Relaxed structures: TiNbN2

In TiNbN2, one Nb atom in 8 was replaced by Hf or Ta. All runs used one cell of 32 atoms, in which the atoms and the lattice relaxed.

TiNbN2 (Pmm2), relaxed in PBE (VASP):
{"group": "Pmm2", "cell": {"a": 2.793, "b": 2.929, "c": 5.082}, "sites": [["N", "1a", 0, 0, 0.6616], ["N", "1b", 0, 0.5, 0.1706], ["Nb", "1d", 0.5, 0.5, 0.8379], ["Ti", "1c", 0.5, 0, 0.33]]}

Hf substituting for Nb in TiNbN2 (Pmm2), 1 in 8, relaxed in PBE (VASP):
{"group": "Fmm2", "cell": {"a": 11.182, "b": 11.766, "c": 10.183}, "sites": [["Hf", "4a", 0, 0, 0.3303], ["N", "8d", 0.1245, 0, 0.6639], ["N", "8d", 0.127, 0, 0.1634], ["N", "16e", 0.1245, 0.2498, 0.1652], ["N", "16e", 0.125, 0.1248, 0.9189], ["N", "16e", 0.1267, 0.1259, 0.4195], ["Nb", "4a", 0, 0, 0.8302], ["Nb", "8b", 0.25, 0.25, 0.3319], ["Nb", "8c", 0, 0.2483, 0.8322], ["Nb", "8d", 0.2489, 0, 0.8312], ["Ti", "8c", 0, 0.1258, 0.0819], ["Ti", "8c", 0, 0.1282, 0.5876], ["Ti", "16e", 0.25, 0.1245, 0.5853]]}

Ta substituting for Nb in TiNbN2 (Pmm2), 1 in 8, relaxed in PBE (VASP):
{"group": "Fmm2", "cell": {"a": 11.178, "b": 11.717, "c": 10.16}, "sites": [["N", "8d", 0.1246, 0, 0.1657], ["N", "8d", 0.125, 0, 0.6646], ["N", "16e", 0.1246, 0.1241, 0.4186], ["N", "16e", 0.125, 0.1251, 0.9194], ["N", "16e", 0.1251, 0.2499, 0.6646], ["Nb", "4a", 0, 0, 0.8312], ["Nb", "8b", 0.25, 0.25, 0.3311], ["Nb", "8c", 0, 0.2498, 0.8309], ["Nb", "8d", 0.2494, 0, 0.8312], ["Ta", "4a", 0, 0, 0.3307], ["Ti", "8c", 0, 0.1251, 0.5854], ["Ti", "8c", 0, 0.1254, 0.0848], ["Ti", "16e", 0.25, 0.1249, 0.5851]]}
